Relaxed structures: BaScV2O8

One point defect at a time was put into BaScV2O8: V vacancy; Sc-on-V antisite. The perfect cell has 36 atoms. Its lattice was held, and the atoms relaxed.

BaScV2O8 (P-3m1), spin-polarized, relaxed in r2SCAN:
{"group": "P-3m1", "cell": {"a": 5.59, "c": 7.328}, "sites": [["Ba", "1a", 0, 0, 0], ["O", "2d", "1/3", "2/3", 0.9817], ["O", "6i", 0.1647, 0.3295, 0.6817], ["Sc", "1b", 0, 0, 0.5], ["V", "2d", "1/3", "2/3", 0.7551]]}

BaScV2O8 (P-3m1), spin-polarized, relaxed in PBEsol:
{"group": "P-3m1", "cell": {"a": 5.571, "c": 7.251}, "sites": [["Ba", "1a", 0, 0, 0], ["O", "2d", "1/3", "2/3", 0.9866], ["O", "6i", 0.1642, 0.3283, 0.6834], ["Sc", "1b", 0, 0, 0.5], ["V", "2d", "1/3", "2/3", 0.7571]]}

A neutral Sc-on-V antisite in BaScV2O8 (P-3m1), 36-atom cell, spin-polarized, relaxed in r2SCAN:
{"group": "R3", "cell": {"a": 9.683, "c": 21.984}, "sites": [["Ba", "9b", 0.0481, 0.687, 0.0008], ["O", "3a", 0, 0, 0.32], ["O", "3a", 0, 0, 0.6732], ["O", "3a", 0, 0, 0.9955], ["O", "9b", 0.0086, 0.309, 0.3413], ["O", "9b", 0.0138, 0.5085, 0.1121], ["O", "9b", 0.0151, 0.5025, 0.7774], ["O", "9b", 0.0194, 0.5161, 0.4297], ["O", "9b", 0.1475, 0.6894, 0.2323], ["O", "9b", 0.1725, 0.6803, 0.5613], ["O", "9b", 0.1897, 0.1287, 0.2202], ["Sc", "3a", 0, 0, 0.579], ["Sc", "9b", 0.0169, 0.6813, 0.8314], ["V", "3a", 0, 0, 0.2431], ["V", "3a", 0, 0, 0.9201], ["V", "9b", 0.0061, 0.3348, 0.4164]]}

A neutral Sc-on-V antisite in BaScV2O8 (P-3m1), 36-atom cell, spin-polarized, relaxed in PBEsol:
{"group": "R3", "cell": {"a": 9.65, "c": 21.753}, "sites": [["Ba", "9b", 0.0435, 0.6806, 0.6673], ["O", "3a", 0, 0, 0.338], ["O", "3a", 0, 0, 0.6656], ["O", "3a", 0, 0, 0.9889], ["O", "9b", 0.0035, 0.3025, 0.0063], ["O", "9b", 0.0053, 0.5033, 0.7778], ["O", "9b", 0.0092, 0.5012, 0.4442], ["O", "9b", 0.0102, 0.513, 0.0949], ["O", "9b", 0.1477, 0.6893, 0.8981], ["O", "9b", 0.1687, 0.6727, 0.2298], ["O", "9b", 0.1891, 0.1307, 0.8875], ["Sc", "3a", 0, 0, 0.2459], ["Sc", "9b", 0.0134, 0.68, 0.4992], ["V", "3a", 0, 0, 0.5893], ["V", "3a", 0, 0, 0.911], ["V", "9b", 0.0034, 0.3338, 0.082]]}
